NbSbBr (R3m)

NbSbBr was derived from NbPCl (R3m; itself made from CrS2 by substitution) by replacing P by Sb, then replacing Cl by Br.

Method
VASP relaxed the cell in PBE+D3(BJ), with PBE PAW potentials (Br, Nb_sv, Sb), a 520 eV cutoff, Gaussian smearing of 0.1 eV.

Computing times, on virtual CPUs of a shared server
Method | k-points | One run
PBE+D3(BJ) (VASP) | 13×13×13 | 3.8 min on 1 CPU
One run is the wall time to compute the 3-atom cell from scratch, at fixed geometry with those k-points, plus any analysis of its bands, orbitals and charges, which differs between methods.

A machine-learned potential finds that this structure, once disturbed, distorts and gains at least 30 meV per atom. The density of states is a broadened average over interpolated bands, and can be 20% or more from the value at the Fermi level itself. The formation energy's elemental references include the Br2 molecule. The Fermi velocity is from interpolated bands, which at times puts it 10 to 20% too low.

Structure
Trigonal, R3m (No. 160, hexagonal axes), with a = 3.240 Å, c = 23.573 Å
Sb 3a (0, 0, 0.4246)
Br 3a (0, 0, 0.5817)
Nb 3a (0, 0, 0.9936)

Properties
Method | Formation energy (eV/atom) | Volume per atom (Å³) | Density of states at E_F (states/eV per atom) | Mean Fermi velocity (10⁵ m/s)
PBE+D3(BJ) | −0.371 | 23.82 | 0.62 | 3.7

It has no band gap in PBE+D3(BJ), and the states at the Fermi level are mainly Nb d.

Stability
At 0 K, local-orbital optB88-vdW in the program SIESTA finds no imaginary vibration at the zone centre.